Relaxed structures: Si2GeN4

One point defect at a time was put into Si2GeN4: N vacancy (site 2 of 4); Si vacancy (site 2 of 2). The perfect cell has 28 atoms. Its lattice was held, and the atoms relaxed.

A neutral N vacancy (site 2 of 4) in Si2GeN4 (P21/m), 28-atom cell, spin-polarized, relaxed in r2SCAN (VASP):
27
Lattice="0 0 5.9209 7.7263 0.0105 0 -3.8541 6.7377 0" pbc="T T T"
Si 2.23 1.628 0.961
N -0.99 2.286 0.978
N 3.818 2.281 0.957
Si 4.084 3.974 0.961
N 2.488 4.731 0.973
N -1.455 6.642 0.965
Ge 5.271 1.068 1.059
N 1.407 2.08 2.444
Si -0.195 2.764 2.444
N 0.051 4.519 2.444
N 4.857 4.47 2.444
Si 1.659 5.074 2.444
Ge -1.435 5.605 2.444
Ge 5.271 1.068 3.829
Si 2.23 1.628 3.928
N -0.99 2.286 3.91
N 3.818 2.281 3.932
Si 4.084 3.974 3.927
N 2.488 4.731 3.915
N -1.455 6.642 3.924
N 5.32 0.13 5.405
N 1.399 2.059 5.405
Si -0.209 2.735 5.405
N 0.058 4.456 5.405
N 4.856 4.484 5.405
Si 1.631 5.172 5.405
Ge -1.391 5.587 5.405

A neutral N vacancy (site 2 of 4) in Si2GeN4 (P21/m), 28-atom cell, spin-polarized, relaxed in PBEsol (VASP):
27
Lattice="0 0 5.9298 7.7417 0.0152 0 -3.8577 6.7475 0" pbc="T T T"
Si 2.233 1.645 0.963
N -1.005 2.283 0.981
N 3.833 2.284 0.958
Si 4.109 3.982 0.963
N 2.503 4.735 0.975
N -1.45 6.661 0.966
Ge 5.275 1.058 1.062
N 1.405 2.095 2.448
Si -0.207 2.773 2.448
N 0.049 4.53 2.448
N 4.882 4.484 2.448
Si 1.666 5.086 2.448
Ge -1.431 5.624 2.448
Ge 5.275 1.058 3.834
Si 2.233 1.645 3.933
N -1.005 2.283 3.915
N 3.833 2.284 3.937
Si 4.109 3.982 3.933
N 2.503 4.735 3.921
N -1.45 6.661 3.93
N 5.326 0.125 5.413
N 1.398 2.074 5.413
Si -0.224 2.738 5.413
N 0.056 4.462 5.413
N 4.883 4.497 5.413
Si 1.64 5.169 5.413
Ge -1.383 5.606 5.413

A neutral Si vacancy (site 2 of 2) in Si2GeN4 (P21/m), 28-atom cell, spin-polarized, relaxed in r2SCAN (VASP):
27
Lattice="0 0 5.9209 7.7263 0.0105 0 -3.8541 6.7377 0" pbc="T T T"
Ge 5.321 1.191 0.964
Si 2.202 1.575 0.964
N 3.812 2.226 0.964
N -0.937 2.283 0.964
N 2.304 4.683 0.964
N -1.533 6.586 0.964
N 1.418 2.034 2.449
Si -0.162 2.763 2.445
N 5.365 0.156 2.453
N 0.057 4.469 2.45
Si 1.627 5.176 2.453
Ge -1.42 5.559 2.457
N 4.89 4.473 2.598
Ge 5.31 1.204 3.924
Si 2.229 1.584 3.924
N -0.935 2.273 3.924
N 3.812 2.276 3.924
Si 3.967 3.992 3.924
N 2.411 4.705 3.924
N -1.367 6.638 3.924
N 4.89 4.473 5.251
N 5.365 0.156 5.396
N 1.418 2.034 5.4
Si -0.162 2.763 5.404
N 0.057 4.469 5.399
Si 1.627 5.176 5.396
Ge -1.42 5.559 5.392
